Relaxed structures: Sc3MoN4

In Sc3MoN4, one N atom in 16 (next to 1 Mo and 5 Sc) was replaced by B or S. All runs used one cell of 32 atoms, in which the atoms and the lattice relaxed.

Sc3MoN4 (P2/c), relaxed in r2SCAN:
{"group": "P2/c", "cell": {"a": 5.451, "b": 6.273, "c": 5.358, "beta": 109.17}, "sites": [["Mo", "2f", 0.5, 0.1062, 0.75], ["N", "4g", 0.2499, 0.128, 0.0006], ["N", "4g", 0.2538, 0.3703, 0.5001], ["Sc", "2e", 0, 0.1266, 0.25], ["Sc", "2e", 0, 0.3718, 0.75], ["Sc", "2f", 0.5, 0.3784, 0.25]]}

Sc3MoN4 (P2/c), relaxed in HSE06:
{"group": "P2/c", "cell": {"a": 5.432, "b": 6.259, "c": 5.321, "beta": 109.01}, "sites": [["Mo", "2f", 0.5, 0.1032, 0.75], ["N", "4g", 0.2498, 0.1284, 0.0002], ["N", "4g", 0.2535, 0.37, 0.4998], ["Sc", "2e", 0, 0.1268, 0.25], ["Sc", "2e", 0, 0.3717, 0.75], ["Sc", "2f", 0.5, 0.3786, 0.25]]}

Sc3MoN4 (P2/c), relaxed in HSE03:
{"group": "P2/c", "cell": {"a": 5.433, "b": 6.258, "c": 5.328, "beta": 109.06}, "sites": [["Mo", "2f", 0.5, 0.104, 0.75], ["N", "4g", 0.25, 0.1282, 0.0003], ["N", "4g", 0.2536, 0.37, 0.5], ["Sc", "2e", 0, 0.1267, 0.25], ["Sc", "2e", 0, 0.3716, 0.75], ["Sc", "2f", 0.5, 0.3785, 0.25]]}

B substituting for N (next to 1 Mo and 5 Sc) in Sc3MoN4 (P2/c), 1 in 16, relaxed in r2SCAN:
32
Lattice="3.694 -0.0084 5.0969 0.0349 6.2928 -0.0357 -7.2738 -0.069 5.1284" pbc="T T T"
Sc -0.503 0.736 1.202
Sc -0.45 3.971 1.243
N 0.499 5.501 2.518
N -2.263 0.754 2.571
B 0.552 2.248 2.597
N -2.269 3.933 2.557
Mo 1.398 0.811 3.6
Mo -4.036 0.605 3.729
Sc -4.065 3.887 3.817
Sc -1.276 5.473 3.836
Sc -1.382 2.313 3.86
Sc 1.454 3.977 3.865
N -5.868 0.706 5.105
N -0.369 0.722 5.136
N -3.151 2.273 5.088
N 2.323 2.332 5.063
N -5.864 3.905 5.109
N -0.385 3.937 5.143
N -3.137 5.461 5.073
N 2.333 5.481 5.104
Sc -4.904 2.323 6.317
Sc 0.516 2.327 6.343
Sc -2.227 0.73 6.388
Sc -2.226 3.903 6.371
Mo -4.994 5.548 6.414
Mo 0.472 5.538 6.543
N -4.035 0.738 7.649
N -1.275 2.271 7.649
N -4.048 3.924 7.64
N -1.334 5.421 7.644
Sc -3.11 2.277 8.94
Sc -3.094 5.423 8.921

B substituting for N (next to 1 Mo and 5 Sc) in Sc3MoN4 (P2/c), 1 in 16, relaxed in PBEsol:
32
Lattice="3.6611 -0.0076 5.0585 0.025 6.2425 -0.0276 -7.2074 -0.051 5.0886" pbc="T T T"
Sc -0.496 0.735 1.201
Sc -0.451 3.942 1.234
N -2.258 3.909 2.537
N 0.493 5.463 2.498
N -2.253 0.747 2.554
B 0.537 2.244 2.573
Mo 1.387 0.8 3.613
Mo -4.021 0.634 3.752
Sc -1.373 2.296 3.831
Sc -4.034 3.866 3.795
Sc 1.43 3.945 3.831
Sc -1.276 5.437 3.805
N 2.291 2.315 5.025
N -3.115 5.42 5.046
N -5.823 0.725 5.071
N -0.363 0.721 5.094
N -3.132 2.262 5.055
N -5.812 3.897 5.073
N -0.379 3.911 5.106
N 2.287 5.448 5.065
Sc -2.208 0.733 6.344
Sc -4.866 2.32 6.279
Sc 0.512 2.308 6.306
Sc -2.203 3.881 6.33
Mo -4.94 5.511 6.349
Mo 0.477 5.475 6.459
N -4.001 0.747 7.591
N -1.262 2.261 7.599
N -4.021 3.911 7.581
N -1.307 5.398 7.593
Sc -3.09 2.28 8.872
Sc -3.07 5.404 8.854

B substituting for N (next to 1 Mo and 5 Sc) in Sc3MoN4 (P2/c), 1 in 16, relaxed in HSE06:
32
Lattice="3.6822 -0.0137 5.0782 0.036 6.2722 -0.0431 -7.2559 -0.0763 5.1136" pbc="T T T"
Sc -0.492 0.728 1.188
Sc -0.457 3.965 1.238
N 0.481 5.481 2.514
N -2.274 0.74 2.563
B 0.554 2.231 2.59
N -2.257 3.903 2.551
Mo 1.386 0.805 3.569
Mo -4.023 0.577 3.705
Sc -1.389 2.302 3.846
Sc -4.051 3.878 3.784
Sc 1.456 3.972 3.843
Sc -1.26 5.448 3.823
N 2.319 2.319 5.044
N -3.122 5.446 5.039
N -5.844 0.697 5.084
N -0.359 0.713 5.112
N -3.141 2.257 5.068
N -5.844 3.895 5.102
N -0.385 3.923 5.129
N 2.335 5.458 5.079
Sc -4.887 2.311 6.285
Sc 0.513 2.319 6.309
Sc -2.233 3.889 6.341
Sc -2.204 0.712 6.365
Mo -4.988 5.524 6.402
Mo 0.454 5.523 6.543
N -4.034 0.716 7.613
N -1.272 2.247 7.624
N -4.037 3.894 7.617
N -1.357 5.387 7.622
Sc -3.109 2.263 8.904
Sc -3.085 5.393 8.887

B substituting for N (next to 1 Mo and 5 Sc) in Sc3MoN4 (P2/c), 1 in 16, relaxed in HSE03:
32
Lattice="3.6848 -0.0109 5.0797 0.0355 6.2754 -0.0392 -7.2535 -0.0726 5.1096" pbc="T T T"
Sc -0.499 0.731 1.191
Sc -0.451 3.967 1.239
N -2.259 3.913 2.549
N 0.493 5.487 2.509
N -2.266 0.745 2.562
B 0.554 2.235 2.59
Mo 1.392 0.806 3.574
Mo -4.024 0.585 3.711
Sc -1.384 2.303 3.846
Sc -4.052 3.879 3.792
Sc 1.455 3.971 3.849
Sc -1.267 5.454 3.824
N 2.32 2.322 5.044
N -3.122 5.447 5.048
N -5.847 0.701 5.084
N -0.36 0.715 5.114
N -3.14 2.261 5.068
N -5.845 3.895 5.094
N -0.382 3.927 5.128
N 2.332 5.463 5.084
Sc -4.885 2.315 6.288
Sc 0.515 2.32 6.316
Sc -2.224 3.891 6.345
Sc -2.21 0.719 6.366
Mo -4.979 5.534 6.388
Mo 0.463 5.526 6.536
N -4.028 0.729 7.616
N -1.269 2.256 7.622
N -4.036 3.907 7.612
N -1.342 5.397 7.62
Sc -3.1 2.267 8.906
Sc -3.083 5.402 8.886

S substituting for N (next to 1 Mo and 5 Sc) in Sc3MoN4 (P2/c), 1 in 16, relaxed in r2SCAN:
32
Lattice="3.7259 -0.0022 5.1302 -0.055 6.3457 0.0371 -7.3283 0.0935 5.1561" pbc="T T T"
Sc -0.559 0.721 1.191
Sc -0.513 4.058 1.262
N -2.363 0.803 2.59
N -2.339 4.025 2.574
N 0.45 5.58 2.608
S 0.5 2.311 2.656
Sc -1.551 2.406 3.928
Sc -4.161 4.065 3.85
Sc 1.419 4.141 3.916
Sc -1.415 5.585 3.869
Mo 1.36 0.609 4.128
Mo -4.185 0.723 4.05
N -5.99 0.894 5.14
N -0.455 0.833 5.159
N -3.203 2.426 5.175
N 2.303 2.364 5.169
N -0.456 4.027 5.17
N -5.952 4.078 5.163
N 2.383 5.496 5.179
N -3.186 5.585 5.185
Mo 0.518 5.671 6.309
Mo -4.977 5.762 6.266
Sc -4.911 2.461 6.356
Sc -2.23 0.844 6.47
Sc 0.477 2.421 6.451
Sc -2.255 4.052 6.472
N -4.112 0.839 7.704
N -4.095 4.082 7.7
N -1.321 5.632 7.74
N -1.338 2.42 7.753
Sc -3.197 2.449 8.999
Sc -3.164 5.629 8.992

S substituting for N (next to 1 Mo and 5 Sc) in Sc3MoN4 (P2/c), 1 in 16, relaxed in PBEsol:
32
Lattice="3.6885 -0.0008 5.091 -0.0467 6.2904 0.0329 -7.2606 0.0804 5.121" pbc="T T T"
Sc -0.546 0.713 1.184
Sc -0.508 4.024 1.247
N -2.339 0.793 2.565
S 0.496 2.295 2.627
N -2.318 3.989 2.554
N 0.459 5.534 2.585
Sc -4.115 4.017 3.827
Sc -1.395 5.536 3.843
Sc -1.524 2.382 3.897
Sc 1.408 4.093 3.89
Mo -4.132 0.74 3.984
Mo 1.364 0.61 4.067
N -0.44 0.817 5.119
N -5.924 0.868 5.112
N 2.273 2.341 5.121
N -3.176 2.396 5.135
N -5.89 4.034 5.128
N -0.444 3.989 5.13
N -3.163 5.54 5.139
N 2.356 5.454 5.134
Sc -4.871 2.432 6.307
Mo 0.512 5.598 6.284
Mo -4.942 5.675 6.268
Sc -2.212 0.828 6.417
Sc 0.474 2.392 6.396
Sc -2.236 4.012 6.416
N -4.068 4.045 7.642
N -4.084 0.826 7.654
N -1.317 2.382 7.697
N -1.298 5.578 7.682
Sc -3.166 2.414 8.937
Sc -3.132 5.573 8.929

S substituting for N (next to 1 Mo and 5 Sc) in Sc3MoN4 (P2/c), 1 in 16, relaxed in HSE06:
32
Lattice="3.7146 -0.0003 5.1127 -0.0548 6.3263 0.0393 -7.3025 0.0951 5.136" pbc="T T T"
Sc -0.568 0.718 1.186
Sc -0.506 4.045 1.26
N -2.361 0.801 2.581
N -2.332 4.018 2.562
N 0.448 5.565 2.598
S 0.503 2.298 2.651
Sc -4.149 4.062 3.837
Sc -1.545 2.398 3.915
Sc 1.41 4.139 3.903
Sc -1.413 5.569 3.852
Mo 1.359 0.602 4.118
Mo -4.174 0.711 4.056
N -0.444 0.827 5.138
N -5.963 0.891 5.12
N -0.457 4.016 5.148
N -5.932 4.066 5.144
N -3.188 2.421 5.159
N 2.3 2.358 5.153
N 2.381 5.476 5.165
N -3.175 5.57 5.173
Mo -4.954 5.759 6.226
Sc -4.889 2.455 6.336
Mo 0.52 5.663 6.275
Sc -2.223 0.844 6.449
Sc 0.476 2.418 6.433
Sc -2.244 4.044 6.452
N -4.099 0.841 7.681
N -1.333 2.415 7.728
N -4.076 4.072 7.671
N -1.317 5.618 7.714
Sc -3.184 2.447 8.966
Sc -3.152 5.613 8.961

S substituting for N (next to 1 Mo and 5 Sc) in Sc3MoN4 (P2/c), 1 in 16, relaxed in HSE03:
32
Lattice="3.7156 -0.0007 5.1146 -0.0545 6.3285 0.0386 -7.303 0.0941 5.1369" pbc="T T T"
Sc -0.565 0.718 1.186
Sc -0.506 4.047 1.259
N -2.36 0.801 2.581
N -2.332 4.019 2.562
N 0.449 5.567 2.599
S 0.502 2.299 2.651
Sc -4.149 4.062 3.838
Sc -1.545 2.399 3.916
Sc 1.412 4.138 3.904
Sc -1.413 5.57 3.853
Mo 1.359 0.603 4.117
Mo -4.174 0.712 4.051
N -0.442 0.826 5.14
N -5.962 0.89 5.12
N -0.455 4.018 5.15
N -5.932 4.067 5.145
N -3.189 2.42 5.159
N 2.3 2.357 5.154
N 2.379 5.479 5.166
N -3.175 5.57 5.173
Mo -4.955 5.757 6.232
Sc -4.89 2.455 6.337
Mo 0.52 5.663 6.28
Sc -2.224 0.843 6.45
Sc 0.476 2.418 6.435
Sc -2.244 4.045 6.453
N -4.099 0.84 7.682
N -1.332 2.415 7.729
N -4.077 4.073 7.673
N -1.316 5.619 7.715
Sc -3.182 2.446 8.968
Sc -3.152 5.614 8.963
